Relaxed structures: In3AlGa2As3Sb3

In In3AlGa2As3Sb3, every As atom was replaced by N or P. Each began in the structure of In3AlGa2As3Sb3, and the atoms and the lattice relaxed within its symmetry.

In3AlGa2N3Sb3 (P31m), relaxed in PBEsol (VASP):
{"group": "P31m", "cell": {"a": 6.702, "c": 6.595}, "sites": [["Al", "1a", 0, 0, 0.9304], ["Ga", "2b", "1/3", "2/3", 0.9462], ["In", "3c", 0, 0.6648, 0.5709], ["N", "1a", 0, 0, 0.6495], ["N", "2b", "1/3", "2/3", 0.6524], ["Sb", "3c", 0, 0.6711, 0.1367]]}

In3AlGa2P3Sb3 (P31m), relaxed in PBEsol (VASP):
{"group": "P31m", "cell": {"a": 7.33, "c": 6.963}, "sites": [["Al", "1a", 0, 0, 0.9875], ["Ga", "2b", "1/3", "2/3", 0.9919], ["In", "3c", 0, 0.6655, 0.5321], ["P", "1a", 0, 0, 0.6473], ["P", "2b", "1/3", "2/3", 0.6515], ["Sb", "3c", 0, 0.6654, 0.1273]]}

In3AlGa2P3Sb3 (P31m), held on the lattice of In3AlGa2As3Sb3, relaxed in r2SCAN (VASP):
{"group": "P31m", "cell": {"a": 7.484, "c": 7.117}, "sites": [["Al", "1a", 0, 0, 0.9876], ["Ga", "2b", "1/3", "2/3", 0.9915], ["In", "3c", 0, 0.6657, 0.5322], ["P", "1a", 0, 0, 0.6502], ["P", "2b", "1/3", "2/3", 0.6524], ["Sb", "3c", 0, 0.6659, 0.1259]]}

In3AlGa2P3Sb3 (P31m), held on the lattice of In3AlGa2As3Sb3, relaxed in PBEsol (VASP):
{"group": "P31m", "cell": {"a": 7.462, "c": 7.091}, "sites": [["Al", "1a", 0, 0, 0.9875], ["Ga", "2b", "1/3", "2/3", 0.9917], ["In", "3c", 0, 0.6656, 0.5325], ["P", "1a", 0, 0, 0.6485], ["P", "2b", "1/3", "2/3", 0.652], ["Sb", "3c", 0, 0.6655, 0.1264]]}
